Relaxed structures: BaCa3O4

Hydrostatic pressure was applied to BaCa3O4. The atoms and the lattice relaxed at each pressure.

BaCa3O4 (Cmmm), relaxed in HSE06 (VASP):
{"group": "Cmmm", "cell": {"a": 7.112, "b": 10.026, "c": 3.528}, "sites": [["Ba", "2a", 0, 0, 0], ["Ca", "2b", 0, 0.5, 0], ["Ca", "4f", 0.25, 0.25, 0.5], ["O", "4h", 0.2292, 0.5, 0.5], ["O", "4i", 0, 0.2591, 0]]}

BaCa3O4 (Cmmm), relaxed in r2SCAN-L (VASP):
{"group": "Cmmm", "cell": {"a": 7.099, "b": 10.0, "c": 3.519}, "sites": [["Ba", "2a", 0, 0, 0], ["Ca", "2b", 0, 0.5, 0], ["Ca", "4f", 0.25, 0.25, 0.5], ["O", "4h", 0.2279, 0.5, 0.5], ["O", "4i", 0, 0.2598, 0]]}

BaCa3O4 (Cmmm), relaxed in LDA (SIESTA):
{"group": "Cmmm", "cell": {"a": 6.998, "b": 9.86, "c": 3.468}, "sites": [["Ba", "2a", 0, 0, 0], ["Ca", "2b", 0, 0.5, 0], ["Ca", "4f", 0.25, 0.25, 0.5], ["O", "4h", 0.2268, 0.5, 0.5], ["O", "4i", 0, 0.2603, 0]]}

BaCa3O4 (Cmmm), at 1.5 GPa, relaxed in HSE06 (VASP):
{"group": "Cmmm", "cell": {"a": 7.079, "b": 9.977, "c": 3.51}, "sites": [["Ba", "2a", 0, 0, 0], ["Ca", "2b", 0, 0.5, 0], ["Ca", "4f", 0.25, 0.25, 0.5], ["O", "4h", 0.2289, 0.5, 0.5], ["O", "4i", 0, 0.2592, 0]]}

BaCa3O4 (Cmmm), at 1.5 GPa, relaxed in PBEsol (ABINIT):
{"group": "Cmmm", "cell": {"a": 7.031, "b": 9.908, "c": 3.485}, "sites": [["Ba", "2a", 0, 0, 0], ["Ca", "2b", 0, 0.5, 0], ["Ca", "4f", 0.25, 0.25, 0.5], ["O", "4h", 0.2271, 0.5, 0.5], ["O", "4i", 0, 0.2602, 0]]}

BaCa3O4 (Cmmm), at 1.5 GPa, relaxed in r2SCAN (VASP):
{"group": "Cmmm", "cell": {"a": 7.088, "b": 9.983, "c": 3.511}, "sites": [["Ba", "2a", 0, 0, 0], ["Ca", "2b", 0, 0.5, 0], ["Ca", "4f", 0.25, 0.25, 0.5], ["O", "4h", 0.228, 0.5, 0.5], ["O", "4i", 0, 0.2597, 0]]}

BaCa3O4 (Cmmm), at 1.5 GPa, relaxed in r2SCAN-L (VASP):
{"group": "Cmmm", "cell": {"a": 7.067, "b": 9.953, "c": 3.502}, "sites": [["Ba", "2a", 0, 0, 0], ["Ca", "2b", 0, 0.5, 0], ["Ca", "4f", 0.25, 0.25, 0.5], ["O", "4h", 0.2277, 0.5, 0.5], ["O", "4i", 0, 0.2599, 0]]}

BaCa3O4 (Cmmm), at 1.5 GPa, relaxed in LDA (SIESTA):
{"group": "Cmmm", "cell": {"a": 6.97, "b": 9.817, "c": 3.451}, "sites": [["Ba", "2a", 0, 0, 0], ["Ca", "2b", 0, 0.5, 0], ["Ca", "4f", 0.25, 0.25, 0.5], ["O", "4h", 0.2265, 0.5, 0.5], ["O", "4i", 0, 0.2605, 0]]}

BaCa3O4 (Cmmm), at 3 GPa, relaxed in HSE06 (VASP):
{"group": "Cmmm", "cell": {"a": 7.048, "b": 9.931, "c": 3.493}, "sites": [["Ba", "2a", 0, 0, 0], ["Ca", "2b", 0, 0.5, 0], ["Ca", "4f", 0.25, 0.25, 0.5], ["O", "4h", 0.2286, 0.5, 0.5], ["O", "4i", 0, 0.2594, 0]]}

BaCa3O4 (Cmmm), at 3 GPa, relaxed in PBEsol (ABINIT):
{"group": "Cmmm", "cell": {"a": 7.001, "b": 9.863, "c": 3.468}, "sites": [["Ba", "2a", 0, 0, 0], ["Ca", "2b", 0, 0.5, 0], ["Ca", "4f", 0.25, 0.25, 0.5], ["O", "4h", 0.2268, 0.5, 0.5], ["O", "4i", 0, 0.2603, 0]]}

BaCa3O4 (Cmmm), at 3 GPa, relaxed in r2SCAN (VASP):
{"group": "Cmmm", "cell": {"a": 7.058, "b": 9.939, "c": 3.495}, "sites": [["Ba", "2a", 0, 0, 0], ["Ca", "2b", 0, 0.5, 0], ["Ca", "4f", 0.25, 0.25, 0.5], ["O", "4h", 0.2277, 0.5, 0.5], ["O", "4i", 0, 0.2598, 0]]}

BaCa3O4 (Cmmm), at 3 GPa, relaxed in r2SCAN-L (VASP):
{"group": "Cmmm", "cell": {"a": 7.036, "b": 9.908, "c": 3.485}, "sites": [["Ba", "2a", 0, 0, 0], ["Ca", "2b", 0, 0.5, 0], ["Ca", "4f", 0.25, 0.25, 0.5], ["O", "4h", 0.2274, 0.5, 0.5], ["O", "4i", 0, 0.26, 0]]}

BaCa3O4 (Cmmm), at 3 GPa, relaxed in LDA (SIESTA):
{"group": "Cmmm", "cell": {"a": 6.943, "b": 9.778, "c": 3.437}, "sites": [["Ba", "2a", 0, 0, 0], ["Ca", "2b", 0, 0.5, 0], ["Ca", "4f", 0.25, 0.25, 0.5], ["O", "4h", 0.2262, 0.5, 0.5], ["O", "4i", 0, 0.2606, 0]]}

BaCa3O4 (Cmmm), at 4.5 GPa, relaxed in HSE06 (VASP):
{"group": "Cmmm", "cell": {"a": 7.019, "b": 9.888, "c": 3.477}, "sites": [["Ba", "2a", 0, 0, 0], ["Ca", "2b", 0, 0.5, 0], ["Ca", "4f", 0.25, 0.25, 0.5], ["O", "4h", 0.2284, 0.5, 0.5], ["O", "4i", 0, 0.2595, 0]]}

BaCa3O4 (Cmmm), at 4.5 GPa, relaxed in PBEsol (ABINIT):
{"group": "Cmmm", "cell": {"a": 6.973, "b": 9.821, "c": 3.453}, "sites": [["Ba", "2a", 0, 0, 0], ["Ca", "2b", 0, 0.5, 0], ["Ca", "4f", 0.25, 0.25, 0.5], ["O", "4h", 0.2265, 0.5, 0.5], ["O", "4i", 0, 0.2604, 0]]}

BaCa3O4 (Cmmm), at 4.5 GPa, relaxed in r2SCAN (VASP):
{"group": "Cmmm", "cell": {"a": 7.029, "b": 9.896, "c": 3.479}, "sites": [["Ba", "2a", 0, 0, 0], ["Ca", "2b", 0, 0.5, 0], ["Ca", "4f", 0.25, 0.25, 0.5], ["O", "4h", 0.2275, 0.5, 0.5], ["O", "4i", 0, 0.2599, 0]]}

BaCa3O4 (Cmmm), at 4.5 GPa, relaxed in r2SCAN-L (VASP):
{"group": "Cmmm", "cell": {"a": 7.008, "b": 9.867, "c": 3.47}, "sites": [["Ba", "2a", 0, 0, 0], ["Ca", "2b", 0, 0.5, 0], ["Ca", "4f", 0.25, 0.25, 0.5], ["O", "4h", 0.2271, 0.5, 0.5], ["O", "4i", 0, 0.2602, 0]]}

BaCa3O4 (Cmmm), at 4.5 GPa, relaxed in LDA (SIESTA):
{"group": "Cmmm", "cell": {"a": 6.918, "b": 9.74, "c": 3.423}, "sites": [["Ba", "2a", 0, 0, 0], ["Ca", "2b", 0, 0.5, 0], ["Ca", "4f", 0.25, 0.25, 0.5], ["O", "4h", 0.2259, 0.5, 0.5], ["O", "4i", 0, 0.2607, 0]]}

BaCa3O4 (Cmmm), at 6 GPa, relaxed in HSE06 (VASP):
{"group": "Cmmm", "cell": {"a": 6.993, "b": 9.848, "c": 3.463}, "sites": [["Ba", "2a", 0, 0, 0], ["Ca", "2b", 0, 0.5, 0], ["Ca", "4f", 0.25, 0.25, 0.5], ["O", "4h", 0.2281, 0.5, 0.5], ["O", "4i", 0, 0.2596, 0]]}

BaCa3O4 (Cmmm), at 6 GPa, relaxed in PBEsol (ABINIT):
{"group": "Cmmm", "cell": {"a": 6.946, "b": 9.781, "c": 3.438}, "sites": [["Ba", "2a", 0, 0, 0], ["Ca", "2b", 0, 0.5, 0], ["Ca", "4f", 0.25, 0.25, 0.5], ["O", "4h", 0.2263, 0.5, 0.5], ["O", "4i", 0, 0.2606, 0]]}

BaCa3O4 (Cmmm), at 6 GPa, relaxed in r2SCAN (VASP):
{"group": "Cmmm", "cell": {"a": 7.003, "b": 9.856, "c": 3.464}, "sites": [["Ba", "2a", 0, 0, 0], ["Ca", "2b", 0, 0.5, 0], ["Ca", "4f", 0.25, 0.25, 0.5], ["O", "4h", 0.2272, 0.5, 0.5], ["O", "4i", 0, 0.26, 0]]}

BaCa3O4 (Cmmm), at 6 GPa, relaxed in r2SCAN-L (VASP):
{"group": "Cmmm", "cell": {"a": 6.982, "b": 9.827, "c": 3.455}, "sites": [["Ba", "2a", 0, 0, 0], ["Ca", "2b", 0, 0.5, 0], ["Ca", "4f", 0.25, 0.25, 0.5], ["O", "4h", 0.2269, 0.5, 0.5], ["O", "4i", 0, 0.2603, 0]]}

BaCa3O4 (Cmmm), at 6 GPa, relaxed in LDA (SIESTA):
{"group": "Cmmm", "cell": {"a": 6.894, "b": 9.703, "c": 3.41}, "sites": [["Ba", "2a", 0, 0, 0], ["Ca", "2b", 0, 0.5, 0], ["Ca", "4f", 0.25, 0.25, 0.5], ["O", "4h", 0.2257, 0.5, 0.5], ["O", "4i", 0, 0.2608, 0]]}
